AgCuIn2Se4 (Ama2)

This crystal was built from AgCuIn2Se4 (I-4; itself made from CuInSe2 by substitution) by rearranging the Ag and In atoms into a pattern of space group Ama2.

We optimised the atoms and lattice with plane-wave PBE in VASP, keeping the symmetry. For comparison we relaxed it with the machine-learned potential PET-OMat-S.

Computing times, on virtual CPUs of a shared server
Method | k-points | One run
PBE (VASP) | 4×4×3 | 4.3 min on 4 CPUs
r2SCAN (VASP) | 4×4×3 | 8 min on 12 CPUs
HSE06 (VASP) | 2×2×2 | 7.1 min on 16 CPUs
PET-OMat-S | n/a | under 1 s on 1 CPU
One run is the wall time to compute the 16-atom cell from scratch, at fixed geometry with those k-points, plus any analysis of its bands, orbitals and charges, which differs between methods.

The crystal is orthorhombic (Ama2). Its primitive cell in POSCAR format:
AgCuIn2Se4
1.0
-2.9936 2.9936 6.0836
2.9936 -2.9936 6.0836
5.9975 5.9975 0
Cu Se Ag In
2 8 2 4
Direct
0.4903 0.018 0.25
0.018 0.4903 0.75
0.1484 0.1073 0.25
0.647 0.6205 0.75
0.6205 0.647 0.25
0.1073 0.1484 0.75
0.6254 0.1121 0.0134
0.1121 0.6254 0.5134
0.6254 0.1121 0.4866
0.1121 0.6254 0.9866
0.0064 0.0064 0
0.0064 0.0064 0.5
0.4923 0.4923 0.5
0.4923 0.4923 0
0.0205 0.4759 0.25
0.4759 0.0205 0.75

In has 4 Se at 2.56 to 2.79 Å; Cu has 4 Se at 2.39 to 2.58 Å; Ag has 4 Se at 2.59 to 2.66 Å.

Method | Formation energy (eV/atom) | Volume per atom (Å³) | Bulk modulus (GPa)
PBE | −0.392 | 27.31 | n/a
PET-OMat-S | −0.393 | 27.25 | 47

It has no band gap in PBE.

A sample of this composition has been made, with a cell that fits I-42d (Venkata Rao et al., 2002).

At 0 K, PET-OMat-S finds no imaginary vibration at the zone centre. In PBE another ordering, of space group C2, lies 37 meV/atom lower.